Computed properties of WMoIrPt (Pmm2)

WMoIrPt was derived from WMoIrCu (Pmm2; itself made from WIr by substitution) by replacing Cu by Pt.

We optimised the atoms and lattice with plane-wave PBEsol in VASP, keeping the symmetry. For comparison we relaxed it with the machine-learned potential SevenNet-0.

Computing times, on virtual CPUs of a shared server
Method | k-points | One run
PBEsol (VASP) | 14×9×8 | 4.7 min on 1 CPU
LAK (VASP) | 14×9×8 | 7.3 min on 2 CPUs
SevenNet-0 | n/a | under 1 s on 1 CPU
One run is the wall time to compute the 4-atom cell from scratch, at fixed geometry with those k-points, plus any analysis of its bands, orbitals and charges, which differs between methods.

The plasma energy is the unscreened one, from the bands' slopes on the Fermi surface, which was sampled on a fine grid of its own, and not on the k-mesh. It is not the plasmon's energy, which is shifted by transitions between bands. Among metals that have been measured, Drude fits to optical data mostly come within 10% of such values for simple and noble metals. They are up to about 40% lower for transition metals and their compounds, and lower still for strongly correlated ones. The mean over directions is a root mean square. Spin-orbit coupling can matter with Ir, Pt and W: in tests on metals with 5d elements, it lowered the plasma energy by 5% typically and 17% at most. The product ρλ of resistivity and mean free path follows from the Fermi surface alone, which was sampled on a fine grid of its own, and not on the k-mesh. It assumes one mean free path λ for all electrons, and gives neither ρ nor λ by itself. The smaller it is, the less resistivity a thin film's or wire's surfaces add. As a guide to real films it is rough: among metals that have been measured, fits to resistivity against thickness match it for some, and are larger for most, at times tenfold. The mean over directions is a harmonic one. Spin-orbit coupling can matter with Ir, Pt and W: in tests on W and Pt, it raised ρλ by 10 to 25%.

The crystal is orthorhombic (Pmm2). Its primitive cell in POSCAR format:
WMoIrPt
1.0
2.7395 0 0
0 4.4357 0
0 0 4.8665
Pt Mo W Ir
1 1 1 1
Direct
0.5 0 0.6708
0 0.5 0.831
0 0 0.1675
0.5 0.5 0.3307

Method | Formation energy (eV/atom) | Volume per atom (Å³) | Drude plasma energy (mean over directions), in eV | Resistivity times mean free path, ρλ (mean over directions), in 10⁻¹⁶ Ω m²
PBEsol | −0.339 | 14.78 | 5.43 | 9.98
SevenNet-0 | −0.398 | 15.39 | n/a | n/a

It has no band gap in PBEsol.

At 0 K, SevenNet-0 finds it unstable, with imaginary vibration in a supercell of 64 atoms (down to 42i cm⁻¹).